Relaxed structures: HfSeTe

In a sheet of HfSeTe, every Hf atom was replaced by Ti, Zr, Mo or Sn. Each began in the structure of HfSeTe, and the atoms and the in-plane lattice relaxed within its symmetry.

A sheet of HfSeTe, relaxed in r2SCAN (VASP):
3
Lattice="3.8855 0 0 -1.9427 3.3649 0 0 0 16.3592" pbc="T T F"
Te 0 0 6.544
Hf 1.943 1.122 8.366
Se 0 2.243 9.813

A sheet of TiSeTe, relaxed in r2SCAN (VASP):
3
Lattice="3.6802 0 0 -1.8401 3.1872 0 0 0 16.2175" pbc="T T F"
Te 0 0 6.495
Ti 1.84 1.062 8.314
Se 0 2.125 9.7

A sheet of MoSeTe, unstable to distortion according to a learned potential, relaxed in r2SCAN (VASP):
3
Lattice="3.4055 0 0 -1.7027 2.9492 0 0 0 16.2717" pbc="T T F"
Te 0 0 6.375
Mo 1.703 0.983 8.307
Se 0 1.966 9.912

A sheet of SnSeTe, relaxed in r2SCAN (VASP):
3
Lattice="3.9849 0 0 -1.9925 3.451 0 0 0 16.3198" pbc="T T F"
Te 0 0 6.521
Sn 1.992 1.15 8.304
Se 0 2.301 9.843

A sheet of MoSeTe, held on the lattice of HfSeTe, relaxed in r2SCAN (VASP):
3
Lattice="3.8853 0 0 -1.9427 3.3648 0 0 0 16.3592" pbc="T T F"
Te 0 0 6.653
Mo 1.943 1.122 8.374
Se 0 2.243 9.695
